Computed properties of CsAuLiCl3 (Ama2)

CsAuLiCl3 was derived from CsAuCuI3 (Ama2; itself made from CsCu2I3 by substitution) by replacing I by Cl, then replacing Cu by Li.

The geometry is from PBE (420 eV cutoff) under symmetry constraints. Values from the machine-learned potential PET-MAD-S 1.6 follow a separate relaxation.

Computing times, on virtual CPUs of a shared Intel Xeon (Granite Rapids) server
Method | k-points | One run
PBE | 5×4×4 | 2.3 min on 1 CPU
PET-MAD-S 1.6 | n/a | under 1 s on 1 CPU
One run is the wall time to compute the 12-atom cell from scratch, at fixed geometry with those k-points, plus any analysis of its bands, orbitals and charges, which differs between methods.

An atom moved by 1.0 Å as the cell relaxed, so its bonds may not be those that it was built with.

Band gap (eV): PBE gives 2.55
Formation energy (eV/atom): PBE gives −1.328, PET-MAD-S 1.6 gives −1.514
Volume per atom (Å³): PBE gives 31.41, PET-MAD-S 1.6 gives 28.81
Harmonic-mean electron mass (m_e): PBE gives 1.242
Highest TO phonon at Γ (cm⁻¹): PBE gives 438, PET-MAD-S 1.6 gives 463

In PBE the gap is direct; the valence edge is mainly Au d and Cl p.

At 0 K, PBE finds a vibration that is very soft or unstable.

The crystal is orthorhombic (Ama2). Its primitive cell in extended XYZ format, in Å:
12
Lattice="5.7817 0 0 0 6.5502 4.9771 0 -6.5502 4.9771" pbc="T T T"
Li 0 0 8.289
Li 2.891 0 8.289
Cl 4.336 5.226 4.69
Cl 1.445 -5.226 4.69
Cl 1.445 -1.398 7.039
Cl 4.336 1.841 2.649
Cl 4.336 1.398 7.039
Cl 1.445 -1.841 2.649
Cs 4.336 -2.809 4.83
Cs 1.445 2.809 4.83
Au 2.891 0 2.366
Au 0 0 2.366